Computed properties of ZrTiS2 (P4mm)

The starting structure is that of ZrS (P4/nmm), with half of the Zr replaced by Ti in one ordered arrangement.

How was it computed?
Quantum ESPRESSO relaxed the cell in PBEsol, with GBRV 1.5 ultrasoft PBEsol pseudopotentials, cutoffs of 40 Ry for the orbitals and 320 Ry for the density, and Gaussian smearing of 0.1 eV. A copy was also relaxed with the machine-learned potential PET-OMat-S.

Computing times, on virtual CPUs of a shared server
Method | k-points | One run
PBEsol (Quantum ESPRESSO) | 11×11×7 | 63 s on 2 CPUs
PET-OMat-S | n/a | under 1 s on 1 CPU
One run is the wall time to compute the 4-atom cell from scratch, at fixed geometry with those k-points, plus any analysis of its bands, orbitals and charges, which differs between methods.

The density of states is a broadened average over interpolated bands, and can be 20% or more from the value at the Fermi level itself. The formation energy's elemental references include the S8 molecule. The Fermi velocity is from interpolated bands, which at times puts it 10 to 20% too low.

Where are the atoms?
data_ZrTiS2
_symmetry_space_group_name_H-M 'P4mm'
_symmetry_Int_Tables_number 99
_cell_length_a 3.474
_cell_length_b 3.474
_cell_length_c 5.352
_cell_angle_alpha 90
_cell_angle_beta 90
_cell_angle_gamma 90
loop_
_atom_site_label
_atom_site_fract_x
_atom_site_fract_y
_atom_site_fract_z
S1 0 0 0.2962
S2 0.5 0.5 0.7061
Ti1 0.5 0.5 0.1822
Zr1 0 0 0.8154

What does the calculation predict?
Property | Method and value
Formation energy (eV/atom) | PBEsol gives −1.503, PET-OMat-S gives −1.368
Volume per atom (Å³) | PBEsol gives 16.15, PET-OMat-S gives 17.01
Density of states at E_F (states/eV per atom) | PBEsol gives 0.77
Highest phonon at Γ (cm⁻¹) | PET-OMat-S gives 336
Mean Fermi velocity (10⁵ m/s) | PBEsol gives 4.2

It has no band gap in PBEsol, and the states at the Fermi level are mainly Ti d and Zr d.

What is known of its stability?
At 0 K, PBEsol in the program VASP finds no imaginary vibration at the zone centre, though PET-OMat-S finds it unstable against strain.